Relaxed structures: PuGa2

In PuGa2, every Ga atom was replaced by Al, Zn or In. Each began in the structure of PuGa2, and the atoms and the lattice relaxed within its symmetry.

PuGa2 (P6/mmm), spin-polarized, unstable to distortion according to a learned potential, relaxed in PBEsol (our DFT code):
{"group": "P6/mmm", "cell": {"a": 4.518, "c": 3.28}, "sites": [["Ga", "2d", "1/3", "2/3", 0.5], ["Pu", "1a", 0, 0, 0]]}

PuGa2 (P6/mmm), spin-polarized, unstable to distortion according to a learned potential, relaxed in rMS-RPBEl (VASP):
{"group": "P6/mmm", "cell": {"a": 4.558, "c": 3.291}, "sites": [["Ga", "2d", "1/3", "2/3", 0.5], ["Pu", "1a", 0, 0, 0]]}

PuGa2 (P6/mmm), spin-polarized, unstable to distortion according to a learned potential, relaxed in HSE06 (our DFT code) (doubtful: it relaxed to a cell whose proportions differ from the given one's by over 8%):
{"group": "P6/mmm", "cell": {"a": 4.462, "c": 3.648}, "sites": [["Ga", "2d", "1/3", "2/3", 0.5], ["Pu", "1a", 0, 0, 0]]}

PuAl2 (P6/mmm), spin-polarized, not the ground state, relaxed in rMS-RPBEl (VASP):
{"group": "P6/mmm", "cell": {"a": 4.656, "c": 3.183}, "sites": [["Al", "2d", "1/3", "2/3", 0.5], ["Pu", "1a", 0, 0, 0]]}

PuAl2 (P6/mmm), spin-polarized, not the ground state, relaxed in r2SCAN (VASP) (doubtful: it relaxed to a cell whose proportions differ from the given one's by over 8%):
{"group": "P6/mmm", "cell": {"a": 4.624, "c": 3.306}, "sites": [["Al", "2d", "1/3", "2/3", 0.5], ["Pu", "1a", 0, 0, 0]]}

PuZn2 (P6/mmm), spin-polarized, relaxed in r2SCAN (VASP):
{"group": "P6/mmm", "cell": {"a": 4.683, "c": 2.956}, "sites": [["Pu", "1a", 0, 0, 0], ["Zn", "2d", "1/3", "2/3", 0.5]]}

PuZn2 (P6/mmm), spin-polarized, relaxed in HSE06 (our DFT code):
{"group": "P6/mmm", "cell": {"a": 4.772, "c": 2.978}, "sites": [["Pu", "1a", 0, 0, 0], ["Zn", "2d", "1/3", "2/3", 0.5]]}

PuIn2 (P6/mmm), spin-polarized, not the ground state, relaxed in rMS-RPBEl (VASP):
{"group": "P6/mmm", "cell": {"a": 5.094, "c": 3.357}, "sites": [["In", "2d", "1/3", "2/3", 0.5], ["Pu", "1a", 0, 0, 0]]}

PuIn2 (P6/mmm), spin-polarized, not the ground state, relaxed in r2SCAN (VASP) (doubtful: it relaxed to a cell whose proportions differ from the given one's by over 8%):
{"group": "P6/mmm", "cell": {"a": 5.055, "c": 3.459}, "sites": [["In", "2d", "1/3", "2/3", 0.5], ["Pu", "1a", 0, 0, 0]]}

PuIn2 (P6/mmm), spin-polarized, not the ground state, relaxed in HSE06 (our DFT code) (doubtful: it relaxed to a cell whose proportions differ from the given one's by over 8%):
{"group": "P6/mmm", "cell": {"a": 5.03, "c": 3.568}, "sites": [["In", "2d", "1/3", "2/3", 0.5], ["Pu", "1a", 0, 0, 0]]}
